Relaxed structures: PbSiC2

In PbSiC2, every Pb atom was replaced by Ti, Sn or Ta. Each began in the structure of PbSiC2, and the atoms and the lattice relaxed within its symmetry.

TiSiC2 (Pmm2), unstable to distortion according to a learned potential, relaxed in rev-vdW-DF2 (VASP):
{"group": "Pmm2", "cell": {"a": 2.572, "b": 2.962, "c": 5.913}, "sites": [["C", "1b", 0, 0.5, 0.6956], ["C", "1d", 0.5, 0.5, 0.5699], ["Si", "1a", 0, 0, 0.9292], ["Ti", "1c", 0.5, 0, 0.3053]]}

SnSiC2 (Pmm2), unstable to distortion according to a learned potential, relaxed in rev-vdW-DF2 (VASP):
{"group": "Pmm2", "cell": {"a": 2.637, "b": 3.057, "c": 7.379}, "sites": [["C", "1b", 0, 0.5, 0.6919], ["C", "1d", 0.5, 0.5, 0.5956], ["Si", "1a", 0, 0, 0.8714], ["Sn", "1c", 0.5, 0, 0.3411]]}

TaSiC2 (Pmm2), unstable to distortion according to a learned potential, relaxed in rev-vdW-DF2 (VASP):
{"group": "Pmm2", "cell": {"a": 2.596, "b": 2.892, "c": 6.189}, "sites": [["C", "1b", 0, 0.5, 0.7048], ["C", "1d", 0.5, 0.5, 0.5824], ["Si", "1a", 0, 0, 0.922], ["Ta", "1c", 0.5, 0, 0.2908]]}

TiSiC2 (Pmm2), held on the lattice of PbSiC2, relaxed in rev-vdW-DF2 (VASP):
{"group": "Pmm2", "cell": {"a": 2.686, "b": 3.145, "c": 7.474}, "sites": [["C", "1b", 0, 0.5, 0.6803], ["C", "1d", 0.5, 0.5, 0.5777], ["Si", "1a", 0, 0, 0.8567], ["Ti", "1c", 0.5, 0, 0.3853]]}
